Computed properties of YTi3O6 (R3)

YTi3O6 was built from Y2O3 (R-3c) by replacing 75% of the Y by Ti in an ordered pattern.

The geometry is from PBE (GPAW, 800 eV cutoff) under symmetry constraints. Single-point runs followed with PBEsol (VASP). Values from the machine-learned potential SevenNet-l3i5 follow a separate relaxation.

Computing times, on virtual CPUs of a shared server
Method | k-points | One run
PBE (GPAW) | 6×6×6 | 4.2 min on 8 CPUs
PBEsol (VASP) | 6×6×6 | not given
SevenNet-l3i5 | n/a | 1.3 s on 1 CPU
One run is the wall time to compute the 10-atom cell from scratch, at fixed geometry with those k-points, plus any analysis of its bands, orbitals and charges, which differs between methods.

The density of states is a broadened average over interpolated bands, and can be 20% or more from the value at the Fermi level itself. The orbitals' densities at the program's own Fermi level add up to more than the PBE density of states. Two such values in three are over 10% too low, and some by half. PBE often misses the gap of magnetic compounds like this one. The spins were started parallel, and another order may lie lower. A review of the runs doubts the spin moment per atom and density of states from PBEsol (VASP), as the smearing may have much effect on the result.

Property | PBE | SevenNet-l3i5 | PBEsol
Formation energy (eV/atom) | −2.962 | −2.996 | n/a
Spin moment per atom (μB) | 0.29 | n/a | 0.00
Volume per atom (Å³) | 11.55 | 11.55 | n/a
Bulk modulus (GPa) | n/a | 169 | n/a
Density of states within 0.4 eV of E_F (states/eV per atom) | 0.57 | n/a | 0.67

It has no band gap in PBE, and the states at the Fermi level are mainly Ti d.

At 0 K, SevenNet-l3i5 finds no imaginary vibration in a supercell of 80 atoms. Its PBE energy of mixing from Y2O3 and Ti2O3 in the R-3c structure is +77 meV/atom.

The crystal is trigonal (R3). Its primitive cell in extended XYZ format, in Å:
10
Lattice="0 -3.0595 4.7504 2.6496 1.5298 4.7504 -2.6496 1.5298 4.7504" pbc="T T T"
O 1.128 1.741 8.325
O -0.753 1.589 5.997
O 1.753 -0.142 5.997
O -2.071 0.106 8.325
O 0.944 -1.847 8.325
O -0.999 -1.447 5.997
Ti 0 0 2.141
Ti 0 0 5.035
Ti 0 0 12.064
Y 0 0 9.049